Crystal record: Li4CuMnO4 (P2/m)

The starting structure is that of Li2MnO2 (P-3m1), with half of the Mn replaced by Cu in one ordered arrangement.

PBE: plane-wave DFT (VASP), gave the structure
LDA+U: local-orbital DFT (GPAW; U = 3.3 eV on Co 3d, U = 5.0 eV on Cu 3d, U = 4.0 eV on Fe 3d, U = 3.9 eV on Mn 3d), at the PBE geometry
revPBE: plane-wave DFT (GPAW), at the PBE geometry

Computing times, on virtual CPUs of a shared server
Method | k-points | One run
PBE (VASP) | 6×11×5 | not given
revPBE (GPAW) | 6×11×5 | 6.3 min on 6 CPUs
LDA+U (GPAW) | 6×11×5 | 37 min on 4 CPUs
r2SCAN+rVV10 (VASP) | 6×11×5 | not given
HSE03 (VASP) | 3×6×3 | not given
One run is the wall time to compute the 10-atom cell from scratch, at fixed geometry with those k-points, plus any analysis of its bands, orbitals and charges, which differs between methods.

The density of states is a broadened average over interpolated bands, and can be 20% or more from the value at the Fermi level itself. The formation energy's elemental references include antiferromagnetic fcc Mn. The spins were started parallel, and another order may lie lower.

data_Li4CuMnO4
_symmetry_space_group_name_H-M 'P2/m'
_symmetry_Int_Tables_number 10
_cell_length_a 5.413
_cell_length_b 2.828
_cell_length_c 6.671
_cell_angle_alpha 90
_cell_angle_beta 105.36
_cell_angle_gamma 90
loop_
_atom_site_label
_atom_site_fract_x
_atom_site_fract_y
_atom_site_fract_z
Li1 0.3534 0.5 0.3394
Li2 0.6406 0 0.1869
O1 0.2487 0 0.0898
O2 0.2757 0.5 0.6042
Mn1 0 0.5 0
Cu1 0 0 0.5

Method | Formation energy (eV/atom) | Spin moment per atom (μB) | Volume per atom (Å³) | Density of states at E_F (states/eV per atom)
PBE | −1.523 | 0.40 | 9.84 | 0.30
LDA+U | n/a | 0.51 | n/a | 0.30
revPBE | n/a | 0.34 | n/a | 0.46

It has no band gap in PBE, and the states at the Fermi level are mainly Mn d and Cu d. The machine-learned potential MACE-MPA-0 has no result, as it relaxes the crystal to another structure.